Relaxed structures: Fe2CoPd9

In Fe2CoPd9, one Pd atom in 36 (site 1 of 4) was replaced by Pt or Au. All runs used one cell of 48 atoms, in which the atoms and the lattice relaxed.

Fe2CoPd9 (P4/mmm), spin-polarized, relaxed in r2SCAN:
{"group": "P4/mmm", "cell": {"a": 3.849, "c": 11.625}, "sites": [["Co", "1a", 0, 0, 0], ["Fe", "2g", 0, 0, 0.3326], ["Pd", "1c", 0.5, 0.5, 0], ["Pd", "2e", 0, 0.5, 0.5], ["Pd", "2h", 0.5, 0.5, 0.3338], ["Pd", "4i", 0, 0.5, 0.1677]]}

Pt substituting for Pd (site 1 of 4) in Fe2CoPd9 (P4/mmm), 1 in 36, spin-polarized, relaxed in r2SCAN:
{"group": "I4/mmm", "cell": {"a": 7.694, "c": 23.274}, "sites": [["Co", "8h", 0.2485, 0.2485, 0.5], ["Fe", "16m", 0.2499, 0.2499, 0.1663], ["Pd", "2a", 0, 0, 0], ["Pd", "4c", 0, 0.5, 0], ["Pd", "4e", 0, 0, 0.1669], ["Pd", "4e", 0, 0, 0.3328], ["Pd", "8g", 0, 0.5, 0.1668], ["Pd", "16n", 0, 0.2499, 0.0837], ["Pd", "16n", 0, 0.2501, 0.2499], ["Pd", "16n", 0, 0.2501, 0.416], ["Pt", "2b", 0, 0, 0.5]]}

Pt substituting for Pd (site 1 of 4) in Fe2CoPd9 (P4/mmm), 1 in 36, spin-polarized, relaxed in PBEsol:
{"group": "I4/mmm", "cell": {"a": 7.628, "c": 22.967}, "sites": [["Co", "8h", 0.2487, 0.2487, 0.5], ["Fe", "16m", 0.2498, 0.2498, 0.1661], ["Pd", "2a", 0, 0, 0], ["Pd", "4c", 0, 0.5, 0], ["Pd", "4e", 0, 0, 0.1665], ["Pd", "4e", 0, 0, 0.3332], ["Pd", "8g", 0, 0.5, 0.1665], ["Pd", "16n", 0, 0.2498, 0.083], ["Pd", "16n", 0, 0.25, 0.25], ["Pd", "16n", 0, 0.2501, 0.4167], ["Pt", "2b", 0, 0, 0.5]]}

Au substituting for Pd (site 1 of 4) in Fe2CoPd9 (P4/mmm), 1 in 36, spin-polarized, relaxed in r2SCAN:
{"group": "I4/mmm", "cell": {"a": 7.712, "c": 23.25}, "sites": [["Au", "2b", 0, 0, 0.5], ["Co", "8h", 0.2463, 0.2463, 0], ["Fe", "16m", 0.2499, 0.2499, 0.1665], ["Pd", "2a", 0, 0, 0], ["Pd", "4c", 0, 0.5, 0], ["Pd", "4e", 0, 0, 0.167], ["Pd", "4e", 0, 0, 0.333], ["Pd", "8g", 0, 0.5, 0.1671], ["Pd", "16n", 0, 0.2499, 0.0841], ["Pd", "16n", 0, 0.25, 0.25], ["Pd", "16n", 0, 0.2512, 0.4155]]}

Au substituting for Pd (site 1 of 4) in Fe2CoPd9 (P4/mmm), 1 in 36, spin-polarized, relaxed in PBEsol:
{"group": "I4/mmm", "cell": {"a": 7.64, "c": 22.962}, "sites": [["Au", "2b", 0, 0, 0.5], ["Co", "8h", 0.247, 0.247, 0], ["Fe", "16m", 0.25, 0.25, 0.1662], ["Pd", "2a", 0, 0, 0], ["Pd", "4c", 0, 0.5, 0], ["Pd", "4e", 0, 0, 0.1666], ["Pd", "4e", 0, 0, 0.3333], ["Pd", "8g", 0, 0.5, 0.1667], ["Pd", "16n", 0, 0.2498, 0.0833], ["Pd", "16n", 0, 0.25, 0.25], ["Pd", "16n", 0, 0.2515, 0.4162]]}
